Orthorhombic Zr2NbVSi4 from first principles

Zr2NbVSi4 was derived from Ti2NbVSi4 (Pmm2; itself made from TiSi by substitution) by replacing Ti by Zr.

How was it computed?
Structure relaxed by PBE in the program VASP. Also run on that structure: rSCAN (Quantum ESPRESSO). Relaxed separately: the machine-learned potential PET-OMAD-S.

Computing times, on virtual CPUs of a shared server
Method | k-points | One run
PBE (VASP) | 11×5×8 | not given
rSCAN (Quantum ESPRESSO) | 11×5×8 | 5.9 min on 8 CPUs
PET-OMAD-S | n/a | under 1 s on 1 CPU
One run is the wall time to compute the 8-atom cell from scratch, at fixed geometry with those k-points, plus any analysis of its bands, orbitals and charges, which differs between methods.

A machine-learned potential finds that this structure, once disturbed, distorts and gains at least 177 meV per atom. The density of states is a broadened average over interpolated bands, and can be 20% or more from the value at the Fermi level itself.

Where are the atoms?
The crystal is orthorhombic, Pmmm (No. 47), with a = 3.689 Å, b = 4.609 Å, c = 7.671 Å. Its sites are Si 2q (0, 0, 0.248), 2t (1/2, 1/2, 0.242); Zr 1d (1/2, 0, 1/2), 1b (1/2, 0, 0); V 1e (0, 1/2, 0); Nb 1g (0, 1/2, 1/2).

What does the calculation predict?
Property | Method and value
Formation energy (eV/atom) | PBE gives −0.373, PET-OMAD-S gives −0.449
Volume per atom (Å³) | PBE gives 16.30, PET-OMAD-S gives 15.83
Density of states at E_F (states/eV per atom) | PBE gives 0.63, rSCAN gives 0.55

It has no band gap in PBE, and the states at the Fermi level are mainly V d and Nb d.

What is known of its stability?
At 0 K, PET-OMAD-S finds it unstable, with imaginary vibration at the zone centre (down to 114i cm⁻¹).